Ga4PAs2Sb (Cm)

Ga4PAs2Sb was modelled from In4PAs2Sb (Cm; itself made from InAs by substitution) by replacing In by Ga.

How was it computed?
We optimised the atoms and lattice with plane-wave PBEsol, keeping the symmetry. For comparison we relaxed it with the machine-learned potential PET-MAD-S 1.6+D3(BJ) and r2SCAN.

Computing times, on virtual CPUs of a shared Intel Xeon (Granite Rapids) server
Method | k-points | One run
PBEsol | 6×6×3 | 3.4 min on 1 CPU
r2SCAN | 6×6×3 | 2.5 min on 1 CPU
PET-MAD-S 1.6+D3(BJ) | n/a | 1 s on 1 CPU
One run is the wall time to compute the 8-atom cell from scratch, at fixed geometry with those k-points, plus any analysis of its bands, orbitals and charges, which differs between methods.

The formation energy's elemental references include orthorhombic P.

Where are the atoms?
{"space_group": "Cm (No. 8)", "abc_angstrom": [13.406, 4.044, 7.009], "angles": [90, 100.03, 90], "sites": [["P", "2a", 0.0016, 0, 0.0065], ["As", "2a", 0.4982, 0, 0.4961], ["As", "2a", 0.749, 0, 0.2453], ["Ga", "2a", 0.9364, 0, 0.306], ["Ga", "2a", 0.4498, 0, 0.8247], ["Ga", "2a", 0.1802, 0, 0.0739], ["Ga", "2a", 0.6832, 0, 0.5443], ["Sb", "2a", 0.2515, 0, 0.7532]]}

What does the calculation predict?
Property | PBEsol | PET-MAD-S 1.6+D3(BJ) | r2SCAN
Band gap (eV) | 0.00 | n/a | 0.38
Formation energy (eV/atom) | −0.253 | −0.370 | −0.377
Volume per atom (Å³) | 23.39 | 23.19 | 23.53
Bulk modulus (GPa) | 65 | 65 | n/a
Harmonic-mean electron mass (m_e) | n/a | n/a | 0.064
Harmonic-mean hole mass (m_e) | n/a | n/a | 0.12

It has no band gap in PBEsol. The tight-binding model GFN1-xTB has no result, as it failed a test of convergence.

What is known of its stability?
At 0 K, PBEsol finds no imaginary vibration at the zone centre.